Relaxed structures: Si4C

In Si4C, one Si atom in 40 (next to 2 C) was replaced by P, Ge or As. All runs used one cell of 50 atoms, in which the atoms and the lattice relaxed.

P substituting for Si (next to 2 C) in Si4C (I41/amd), 1 in 40, relaxed in r2SCAN:
50
Lattice="3.5383 7.0302 0 7.0792 -3.5163 0 5.3088 1.7569 -12.6477" pbc="T T T"
C 7.078 3.514 -12.64
Si 10.603 5.257 -11.657
Si 14.171 5.286 -11.657
Si 7.064 1.763 -11.647
Si 10.618 1.756 -11.645
Si 7.093 5.265 -11.647
Si 8.844 1.743 -10.21
Si 5.305 1.762 -10.195
Si 12.391 1.77 -10.21
Si 8.851 5.267 -10.195
Si 12.387 5.271 -10.227
Si 8.849 -0.01 -8.773
Si 5.312 3.525 -8.771
Si 8.844 3.504 -8.771
Si 12.386 3.522 -8.773
Si 8.847 7.029 -8.766
Si 7.079 -0.001 -7.321
Si 10.617 -0.001 -7.325
Si 7.078 3.514 -7.322
Si 10.618 3.514 -7.325
Si 7.078 7.029 -7.321
C 3.536 1.754 -6.315
C 7.076 1.763 -6.319
C 10.618 1.756 -6.324
C 7.08 5.266 -6.319
C 10.62 5.275 -6.315
Si 8.849 -1.759 -5.319
Si 5.301 1.759 -5.325
Si 8.849 1.758 -5.339
Si 5.307 5.27 -5.339
Si 8.855 5.27 -5.325
Si 5.309 -0.001 -3.879
Si 8.85 0.013 -3.868
Si 5.308 3.527 -3.866
Si 8.848 3.502 -3.866
Si 5.307 7.015 -3.868
Si 3.543 0.027 -2.456
Si 7.075 -0.029 -2.456
Si 3.538 3.522 -2.429
Si 7.078 3.514 -2.447
Si 10.618 3.507 -2.429
Si 7.084 -1.769 -0.967
Si 7.062 1.743 -1.006
Si 3.534 1.767 -0.967
P 3.539 5.273 -1.025
Si 7.095 5.286 -1.006
C 5.314 -1.751 0.001
C 5.304 1.75 0.001
C 8.892 1.756 -0.026
C 5.265 5.273 -0.026

P substituting for Si (next to 2 C) in Si4C (I41/amd), 1 in 40, relaxed in PBEsol:
50
Lattice="3.5237 7.01 0 7.0498 -3.5062 0 5.2868 1.7519 -12.6173" pbc="T T T"
C 7.049 3.504 -12.607
Si 10.555 5.244 -11.651
Si 14.116 5.268 -11.651
Si 7.029 1.755 -11.638
Si 10.574 1.751 -11.632
Si 7.068 5.253 -11.638
Si 8.805 1.735 -10.19
Si 5.281 1.759 -10.169
Si 12.343 1.768 -10.19
Si 8.816 5.25 -10.169
Si 12.336 5.256 -10.213
Si 8.814 -0.013 -8.752
Si 12.334 3.516 -8.752
Si 5.292 3.519 -8.747
Si 8.806 3.489 -8.747
Si 8.811 7.009 -8.742
Si 7.051 -0.001 -7.286
Si 10.573 -0.001 -7.29
Si 7.049 3.504 -7.286
Si 10.574 3.504 -7.29
Si 7.047 7.009 -7.286
C 3.522 1.749 -6.299
C 7.047 1.757 -6.302
C 10.574 1.751 -6.308
C 7.051 5.251 -6.302
C 10.576 5.259 -6.299
Si 8.812 -1.754 -5.32
Si 5.28 1.754 -5.326
Si 8.813 1.754 -5.34
Si 5.284 5.254 -5.34
Si 8.818 5.254 -5.326
Si 5.287 -0.001 -3.873
Si 8.815 0.014 -3.862
Si 5.287 3.516 -3.858
Si 8.81 3.493 -3.858
Si 5.283 6.995 -3.862
Si 3.526 0.029 -2.446
Si 7.048 -0.03 -2.446
Si 3.524 3.506 -2.417
Si 7.049 3.504 -2.432
Si 10.573 3.502 -2.417
Si 7.041 1.735 -0.986
P 3.524 5.257 -1.016
Si 7.056 5.273 -0.986
Si 7.054 -1.762 -0.947
Si 3.521 1.76 -0.947
C 5.288 -1.744 0.001
C 5.286 1.743 0.001
C 8.872 1.751 -0.034
C 5.225 5.257 -0.034

P substituting for Si (next to 2 C) in Si4C (I41/amd), 1 in 40, relaxed in HSE06:
50
Lattice="3.5266 7.0117 0 7.0566 -3.5075 0 5.2916 1.7521 -12.6348" pbc="T T T"
C 7.055 3.505 -12.627
Si 10.566 5.242 -11.652
Si 14.128 5.271 -11.652
Si 7.037 1.758 -11.642
Si 10.584 1.751 -11.639
Si 7.073 5.251 -11.642
Si 8.815 1.737 -10.204
Si 5.287 1.759 -10.184
Si 12.353 1.766 -10.204
Si 8.823 5.251 -10.184
Si 12.347 5.257 -10.222
Si 8.822 -0.011 -8.765
Si 5.296 3.518 -8.76
Si 8.815 3.491 -8.76
Si 12.346 3.514 -8.765
Si 8.819 7.011 -8.756
Si 7.056 -0.001 -7.309
Si 10.583 -0.001 -7.313
Si 7.055 3.505 -7.309
Si 10.584 3.504 -7.313
Si 7.054 7.011 -7.309
C 3.525 1.749 -6.308
C 7.053 1.757 -6.311
C 10.584 1.751 -6.317
C 7.057 5.253 -6.311
C 10.586 5.26 -6.308
Si 8.82 -1.755 -5.318
Si 5.284 1.753 -5.324
Si 8.821 1.753 -5.338
Si 5.29 5.256 -5.338
Si 8.826 5.256 -5.324
Si 5.292 -0.001 -3.876
Si 8.821 0.013 -3.865
Si 5.292 3.517 -3.863
Si 8.819 3.493 -3.863
Si 5.29 6.997 -3.865
Si 3.531 0.028 -2.45
Si 7.053 -0.03 -2.45
Si 3.527 3.511 -2.423
Si 7.055 3.505 -2.44
Si 10.583 3.498 -2.423
Si 7.059 -1.764 -0.959
Si 7.046 1.737 -0.999
Si 3.525 1.762 -0.959
P 3.527 5.259 -1.018
Si 7.065 5.272 -0.999
C 5.292 -1.746 0.001
C 5.292 1.744 0.001
C 8.88 1.751 -0.03
C 5.23 5.259 -0.03

Ge substituting for Si (next to 2 C) in Si4C (I41/amd), 1 in 40, relaxed in r2SCAN:
50
Lattice="3.5313 7.0472 0 7.0628 -3.5237 0 5.297 1.7618 -12.7254" pbc="T T T"
C 10.61 -0.004 -12.72
C 7.063 3.524 -12.72
C 10.579 3.528 -12.72
C 14.048 3.523 -12.69
C 10.672 7.048 -12.69
Si 7.078 1.757 -11.71
Si 10.594 1.762 -11.712
Si 7.048 5.29 -11.71
Si 10.605 5.293 -11.708
Si 14.114 5.278 -11.708
Si 5.299 1.751 -10.269
Si 8.826 5.296 -10.269
Si 8.834 1.767 -10.249
Si 12.355 1.757 -10.249
Si 12.36 5.285 -10.243
Si 8.827 0.003 -8.819
Si 5.294 3.512 -8.83
Si 8.832 3.535 -8.83
Si 12.362 3.521 -8.819
Si 8.828 7.047 -8.823
Si 7.062 -0.001 -7.368
Si 10.595 -0.003 -7.37
Si 7.063 3.524 -7.376
Si 10.593 3.527 -7.37
Si 7.063 7.048 -7.368
C 3.534 1.764 -6.363
C 7.066 1.761 -6.367
C 10.594 1.762 -6.366
C 7.059 5.286 -6.367
C 10.592 5.283 -6.363
Si 8.828 -1.762 -5.365
Si 5.304 1.761 -5.362
Si 8.831 1.761 -5.364
Si 5.294 5.287 -5.364
Si 8.821 5.287 -5.362
Si 5.297 0 -3.899
Si 8.815 -0.002 -3.906
Si 5.309 3.524 -3.908
Si 8.817 3.524 -3.908
Si 5.311 7.049 -3.906
Si 3.536 -0.008 -2.461
Si 7.058 0.008 -2.461
Si 3.53 3.466 -2.505
Si 7.063 3.524 -2.461
Si 10.595 3.581 -2.505
Ge 3.531 5.285 -1.059
Si 7.069 -1.753 -0.996
Si 3.525 1.753 -0.996
Si 7.031 1.765 -0.998
Si 7.094 5.282 -0.998

Ge substituting for Si (next to 2 C) in Si4C (I41/amd), 1 in 40, relaxed in PBEsol:
50
Lattice="3.5189 7.011 0 7.038 -3.5056 0 5.2784 1.7527 -12.7075" pbc="T T T"
C 10.574 -0.004 -12.7
C 7.038 3.505 -12.7
C 10.54 3.509 -12.7
C 13.999 3.505 -12.675
C 10.634 7.012 -12.675
Si 7.054 1.748 -11.71
Si 10.557 1.753 -11.712
Si 7.022 5.263 -11.71
Si 10.569 5.265 -11.708
Si 14.064 5.251 -11.708
Si 5.281 1.741 -10.258
Si 8.795 5.269 -10.258
Si 12.311 1.748 -10.237
Si 8.803 1.757 -10.237
Si 12.316 5.258 -10.231
Si 8.795 0.002 -8.802
Si 5.275 3.493 -8.814
Si 8.801 3.518 -8.814
Si 12.318 3.503 -8.802
Si 8.797 7.011 -8.807
Si 7.037 -0.001 -7.339
Si 10.559 -0.003 -7.341
Si 7.038 3.505 -7.348
Si 10.555 3.509 -7.341
Si 7.039 7.012 -7.339
C 3.522 1.755 -6.353
C 7.042 1.752 -6.358
C 10.557 1.753 -6.357
C 7.034 5.259 -6.358
C 10.554 5.256 -6.353
Si 8.797 -1.753 -5.379
Si 5.286 1.752 -5.376
Si 8.8 1.751 -5.379
Si 5.276 5.26 -5.379
Si 8.79 5.259 -5.376
Si 5.278 0 -3.896
Si 8.781 -0.002 -3.903
Si 5.292 3.506 -3.905
Si 8.784 3.504 -3.905
Si 5.294 7.013 -3.903
Si 3.524 -0.008 -2.455
Si 7.033 0.007 -2.455
Si 3.518 3.44 -2.503
Si 7.038 3.505 -2.456
Si 10.558 3.571 -2.503
Si 7.045 -1.742 -0.971
Si 3.512 1.742 -0.971
Si 7.005 1.757 -0.976
Ge 3.519 5.258 -1.043
Si 7.071 5.254 -0.976

Ge substituting for Si (next to 2 C) in Si4C (I41/amd), 1 in 40, relaxed in HSE06:
50
Lattice="3.5227 7.0318 0 7.0454 -3.5159 0 5.2841 1.758 -12.7164" pbc="T T T"
C 10.584 -0.004 -12.711
C 7.045 3.516 -12.712
C 10.553 3.52 -12.711
C 14.017 3.515 -12.682
C 10.642 7.032 -12.682
Si 7.06 1.754 -11.705
Si 10.568 1.758 -11.707
Si 7.031 5.278 -11.705
Si 10.579 5.281 -11.703
Si 14.08 5.267 -11.703
Si 5.286 1.748 -10.262
Si 8.804 5.284 -10.262
Si 8.812 1.763 -10.244
Si 12.324 1.753 -10.244
Si 12.329 5.274 -10.238
Si 8.805 0.003 -8.812
Si 5.281 3.505 -8.822
Si 8.81 3.527 -8.822
Si 12.331 3.513 -8.812
Si 8.807 7.032 -8.815
Si 7.045 -0.001 -7.359
Si 10.569 -0.003 -7.361
Si 7.045 3.516 -7.367
Si 10.567 3.519 -7.361
Si 7.046 7.033 -7.359
C 3.525 1.761 -6.358
C 7.049 1.757 -6.362
C 10.568 1.758 -6.362
C 7.042 5.275 -6.362
C 10.566 5.271 -6.358
Si 8.807 -1.758 -5.364
Si 5.291 1.757 -5.361
Si 8.809 1.757 -5.364
Si 5.281 5.275 -5.364
Si 8.8 5.275 -5.361
Si 5.284 0 -3.897
Si 8.792 -0.002 -3.905
Si 5.296 3.516 -3.907
Si 8.795 3.516 -3.907
Si 5.299 7.034 -3.905
Si 3.527 -0.008 -2.457
Si 7.041 0.008 -2.457
Si 3.522 3.458 -2.502
Si 7.045 3.516 -2.458
Si 10.569 3.574 -2.502
Ge 3.523 5.274 -1.052
Si 7.052 -1.748 -0.993
Si 3.516 1.748 -0.993
Si 7.015 1.762 -0.995
Si 7.076 5.27 -0.995

As substituting for Si (next to 2 C) in Si4C (I41/amd), 1 in 40, relaxed in PBEsol:
50
Lattice="3.5807 6.9099 0 7.1568 -3.4526 0 5.3688 1.7287 -12.6918" pbc="T T T"
C 13.889 3.456 -12.626
C 11.166 6.915 -12.626
Si 7.25 1.697 -11.713
Si 10.737 1.73 -11.688
Si 14.257 5.141 -11.707
Si 7.067 5.216 -11.713
Si 10.798 5.229 -11.707
Si 5.385 1.658 -10.343
Si 8.933 5.255 -10.343
Si 8.972 1.745 -10.211
Si 12.502 1.715 -10.211
Si 12.527 5.185 -10.205
Si 8.927 0.009 -8.762
Si 5.347 3.383 -8.835
Si 8.97 3.53 -8.835
Si 12.547 3.452 -8.762
Si 8.949 6.911 -8.788
Si 10.736 -0.02 -7.355
Si 7.159 3.456 -7.398
Si 10.738 3.481 -7.355
Si 7.147 0.004 -7.328
Si 7.171 6.909 -7.328
C 10.737 1.73 -6.375
C 7.154 1.75 -6.357
C 7.163 5.163 -6.357
C 3.576 1.726 -6.319
C 10.741 5.187 -6.319
Si 8.948 1.728 -5.422
Si 5.371 1.757 -5.374
Si 5.369 5.184 -5.422
Si 8.946 5.155 -5.374
Si 8.947 -1.725 -5.344
Si 5.368 0.001 -3.903
Si 8.941 0.04 -3.867
Si 8.955 3.413 -3.868
Si 5.362 3.499 -3.868
Si 5.377 6.873 -3.867
Si 3.6 0.004 -2.486
Si 7.136 -0.001 -2.486
Si 10.747 3.4 -2.463
Si 3.57 3.513 -2.463
Si 7.159 3.456 -2.481
Si 7.213 -1.753 -0.981
Si 6.949 1.728 -0.965
Si 3.524 1.756 -0.981
Si 7.368 5.185 -0.965
As 3.58 5.183 -0.771
C 5.497 -1.738 -0.009
C 1.79 1.728 -0.018
C 5.24 1.741 -0.009
